Relaxed structures: LaAuCu4

One point defect at a time was put into LaAuCu4: Au-on-Cu antisite; La vacancy; Cu-on-Au antisite. The perfect cell has 24 atoms. Its lattice was held, and the atoms relaxed.

A neutral Au-on-Cu antisite in LaAuCu4 (F-43m), 24-atom cell, relaxed in r2SCAN:
{"group": "R3m", "cell": {"a": 10.237, "c": 12.538}, "sites": [["Au", "3a", 0, 0, 0.3777], ["Au", "3a", 0, 0, 0.7488], ["Au", "9b", 0.0112, 0.5056, 0.7511], ["Cu", "9b", 0.0836, 0.1673, 0.547], ["Cu", "9b", 0.1668, 0.3336, 0.7099], ["Cu", "9b", 0.1716, 0.0858, 0.2033], ["Cu", "18c", 0.0026, 0.2516, 0.8736], ["La", "3a", 0, 0, 0.9962], ["La", "9b", 0.1671, 0.3341, 0.3338]]}

A neutral Au-on-Cu antisite in LaAuCu4 (F-43m), 24-atom cell, relaxed in PBEsol:
{"group": "R3m", "cell": {"a": 10.144, "c": 12.423}, "sites": [["Au", "3a", 0, 0, 0.3774], ["Au", "3a", 0, 0, 0.7493], ["Au", "9b", 0.0095, 0.5048, 0.7509], ["Cu", "9b", 0.0837, 0.1675, 0.5468], ["Cu", "9b", 0.1669, 0.3338, 0.7097], ["Cu", "9b", 0.1712, 0.0856, 0.2035], ["Cu", "18c", 0.0022, 0.2512, 0.8738], ["La", "3a", 0, 0, 0.9969], ["La", "9b", 0.1672, 0.3344, 0.3337]]}

A neutral La vacancy in LaAuCu4 (F-43m), 24-atom cell, relaxed in r2SCAN:
{"group": "P-43m", "cell": {"a": 7.239}, "sites": [["Au", "4e", 0.233, 0.233, 0.233], ["Cu", "4e", 0.3763, 0.3763, 0.6237], ["Cu", "12i", 0.1184, 0.1184, 0.636], ["La", "3c", 0, 0.5, 0.5]]}

A neutral La vacancy in LaAuCu4 (F-43m), 24-atom cell, relaxed in PBEsol:
{"group": "P-43m", "cell": {"a": 7.173}, "sites": [["Au", "4e", 0.2377, 0.2377, 0.2377], ["Cu", "4e", 0.376, 0.376, 0.624], ["Cu", "12i", 0.1188, 0.1188, 0.6352], ["La", "3c", 0, 0.5, 0.5]]}

A neutral Cu-on-Au antisite in LaAuCu4 (F-43m), 24-atom cell, relaxed in r2SCAN:
{"group": "P-43m", "cell": {"a": 7.239}, "sites": [["Au", "3d", 0, 0, 0.5], ["Cu", "1b", 0.5, 0.5, 0.5], ["Cu", "4e", 0.1271, 0.1271, 0.8729], ["Cu", "12i", 0.1296, 0.374, 0.626], ["La", "4e", 0.2514, 0.2514, 0.2514]]}

A neutral Cu-on-Au antisite in LaAuCu4 (F-43m), 24-atom cell, relaxed in PBEsol:
{"group": "P-43m", "cell": {"a": 7.173}, "sites": [["Au", "3d", 0, 0, 0.5], ["Cu", "1b", 0.5, 0.5, 0.5], ["Cu", "4e", 0.1268, 0.1268, 0.8732], ["Cu", "12i", 0.1288, 0.374, 0.626], ["La", "4e", 0.2515, 0.2515, 0.2515]]}
